MgCdCu2O4 (R3m)

MgCdCu2O4 was derived from MgCdZn2O4 (R3m; itself made from ZnO by substitution) by replacing Zn by Cu.

How was it computed?
Structure relaxed by PBEsol in the program VASP. Relaxed separately: the machine-learned potential PET-OMat-S.

Computing times, on virtual CPUs of a shared server
Method | k-points | One run
PBEsol (VASP) | 12×12×12 | 3.5 min on 12 CPUs
PET-OMat-S | n/a | under 1 s on 1 CPU
One run is the wall time to compute the 8-atom cell from scratch, at fixed geometry with those k-points, plus any analysis of its bands, orbitals and charges, which differs between methods.

The density of states is a broadened average over interpolated bands, and can be 20% or more from the value at the Fermi level itself. PBEsol often misses the gap of magnetic compounds like this one. The spins were started parallel, and another order may lie lower.

Where are the atoms?
The crystal is trigonal (R3m). Its primitive cell in POSCAR format:
MgCdCu2O4
1.0
-3.2601 0 0
1.63 -2.8233 0
1.63 0.9411 10.7854
O Mg Cu Cd
4 1 2 1
Direct
0.633 0.3165 0.9495
0.1396 0.5698 0.7093
0.6063 0.8032 0.4095
0.1204 0.0602 0.1806
0.5103 0.2552 0.7655
0.9994 0.9997 0.9991
0.4871 0.7436 0.2307
0.0039 0.5019 0.5058

What does the calculation predict?
Formation energy (eV/atom): PBEsol gives −1.103
Spin moment per atom (μB): PBEsol gives 0.08
Volume per atom (Å³): PBEsol gives 12.41, PET-OMat-S gives 12.96
Bulk modulus (GPa): PET-OMat-S gives 112
Density of states at E_F (states/eV per atom): PBEsol gives 0.70

It has no band gap in PBEsol, and the states at the Fermi level are mainly Cu d and O p.

What is known of its stability?
At 0 K, PET-OMat-S finds no imaginary vibration in a supercell of 32 atoms.